Computed properties of Nb3W3Ga2 (R32)

This crystal was modelled from Mo3Ga (Pm-3n) by replacing Mo by W, then replacing 50% of the W by Nb in an ordered pattern.

VASP relaxed the cell in r2SCAN, with PBE PAW potentials (Ga_d, Nb_sv, W_sv), a 450 eV cutoff, Gaussian smearing of 0.1 eV. A copy was also relaxed with the machine-learned potential SevenNet-l3i5.

Computing times, on virtual CPUs of a shared Intel Xeon server
Method | k-points | One run
r2SCAN (VASP) | 8×8×8 | not given
r2SCAN (GPAW) | 8×8×8 | 2.9 min on 8 CPUs
LAK (VASP) | 8×8×8 | not given
SevenNet-l3i5 | n/a | under 1 s on 1 CPU
One run is the wall time to compute the 8-atom cell from scratch, at fixed geometry with those k-points, plus any analysis of its bands, orbitals and charges, which differs between methods.

The density of states is a broadened average over interpolated bands, and can be 20% or more from the value at the Fermi level itself.

The crystal is trigonal (R32). Its primitive cell in JSON:
{"lattice_angstrom": [[5.0622, 0.0129, 0.0129], [0.0129, 5.0622, -0.0129], [0.0129, -0.0129, 5.0622]], "species": ["Ga", "Ga", "Nb", "Nb", "Nb", "W", "W", "W"], "fractional": [[0.0007, 0.9993, 0.9993], [0.4993, 0.5007, 0.5007], [0.25, 0.0052, 0.4948], [0.9948, 0.4948, 0.75], [0.5052, 0.75, 0.0052], [0.75, 0.0001, 0.4999], [0.9999, 0.4999, 0.25], [0.5001, 0.25, 0.0001]]}

Formation energy (eV/atom): r2SCAN gives −0.097, SevenNet-l3i5 gives −0.136
Volume per atom (Å³): r2SCAN gives 16.22, SevenNet-l3i5 gives 16.58
Bulk modulus (GPa): SevenNet-l3i5 gives 200
Density of states within 0.4 eV of E_F (states/eV per atom): r2SCAN gives 0.87

It has no band gap in r2SCAN, and the states at the Fermi level are mainly Nb d and W d.

At 0 K, SevenNet-l3i5 finds no imaginary vibration in a supercell of 64 atoms.